Relaxed structures: Cu2GaScO4

Shear strain was applied to Cu2GaScO4 between [11-20] and [0001]. The strain is the decrease of the right angle between them, in hundredths of a radian. Only the atoms relaxed in the strained cells.

Cu2GaScO4 (P-3m1), +1.8% shear strain between [11-20] and [0001], relaxed in PBEsol (VASP):
{"group": "P-1", "cell": {"a": 3.092, "b": 3.092, "c": 11.391, "alpha": 90.52, "beta": 90.52, "gamma": 120.0}, "sites": [["Cu", "2i", 0.3337, 0.6671, 0.2467], ["Ga", "1a", 0, 0, 0], ["O", "2i", 0.3272, 0.6605, 0.4065], ["O", "2i", 0.3383, 0.6716, 0.0852], ["Sc", "1b", 0, 0, 0.5]]}

Cu2GaScO4 (P-3m1), +3.6% shear strain between [11-20] and [0001], relaxed in PBEsol (VASP):
{"group": "P-1", "cell": {"a": 3.092, "b": 3.092, "c": 11.393, "alpha": 91.03, "beta": 91.03, "gamma": 119.99}, "sites": [["Cu", "2i", 0.3341, 0.6677, 0.2467], ["Ga", "1a", 0, 0, 0], ["O", "2i", 0.3213, 0.6546, 0.4064], ["O", "2i", 0.3431, 0.6765, 0.0853], ["Sc", "1b", 0, 0, 0.5]]}

Cu2GaScO4 (P-3m1), +5.4% shear strain between [11-20] and [0001], relaxed in PBEsol (VASP):
{"group": "P-1", "cell": {"a": 3.093, "b": 3.093, "c": 11.395, "alpha": 91.55, "beta": 91.55, "gamma": 119.98}, "sites": [["Cu", "2i", 0.3344, 0.6683, 0.2467], ["Ga", "1a", 0, 0, 0], ["O", "2i", 0.3154, 0.6486, 0.4063], ["O", "2i", 0.3478, 0.6813, 0.0854], ["Sc", "1b", 0, 0, 0.5]]}
